Orthorhombic InGaB2P4 from first principles

The starting structure is that of GaP (F-43m), with 1/2 of the Ga replaced by B and 1/4 of the Ga replaced by In in one ordered arrangement.

How was it computed?
Our DFT code relaxed the cell in PBEsol, with our DFT code's soft PAW datasets, plane waves to 420 eV, Gaussian smearing of 0.1 eV. A copy was also relaxed with the machine-learned potential PET-MAD-S 1.6 and r2SCAN (VASP).

Computing times, on virtual CPUs of a shared AMD EPYC server
Method | k-points | One run
PBEsol (our DFT code) | 10×6×6 | 66 s on 1 CPU
r2SCAN (VASP) | 10×6×6 | not given
HISS (our DFT code) | 10×6×6 | 60 s on 4 CPUs
HSE06 (our DFT code) | 10×6×6 | 65 s on 4 CPUs
PET-MAD-S 1.6 | n/a | under 1 s on 1 CPU
One run is the wall time to compute the 8-atom cell from scratch, at fixed geometry with those k-points, plus any analysis of its bands, orbitals and charges, which differs between methods.

The formation energy's elemental references include orthorhombic P. The hardness isn't simulated, but is estimated as 0.151 times the shear modulus, by Teter's empirical rule. In tests on known covalent crystals, that was typically within 20% of the measured hardness, and at times 50% off. It leaves out the hardening of real samples by alloying, dopants and other defects. The density of states is a broadened average over interpolated bands, and can be 20% or more from the value at the Fermi level itself.

Where are the atoms?
The crystal is orthorhombic (Amm2). Its primitive cell in POSCAR format:
InGaB2P4
1.0
3.5152 0 0
0 3.5268 5.3383
0 -3.5268 5.3383
B P Ga In
2 4 1 1
Direct
0.5 0.0018 0.4986
0.5 0.4986 0.0018
0.5 0.6442 0.6442
0 0.592 0.1066
0 0.1066 0.592
0.5 0.1576 0.1576
0 0.4986 0.4986
0 0.0006 0.0006

What does the calculation predict?
Property | PBEsol | PET-MAD-S 1.6 | r2SCAN
Band gap (eV) | 0.00 | n/a | 0.35
Formation energy (eV/atom) | −0.056 | −0.133 | −0.119
Volume per atom (Å³) | 16.55 | 16.75 | 16.79
Bulk modulus (GPa) | 107 | 107 | n/a
Vickers hardness estimate (GPa) | 9.9 | 10.2 | n/a
Density of states at E_F (states/eV per atom) | 0.02 | n/a | n/a

It has no band gap in PBEsol.

What is known of its stability?
At 0 K, PBEsol finds no imaginary vibration at the zone centre.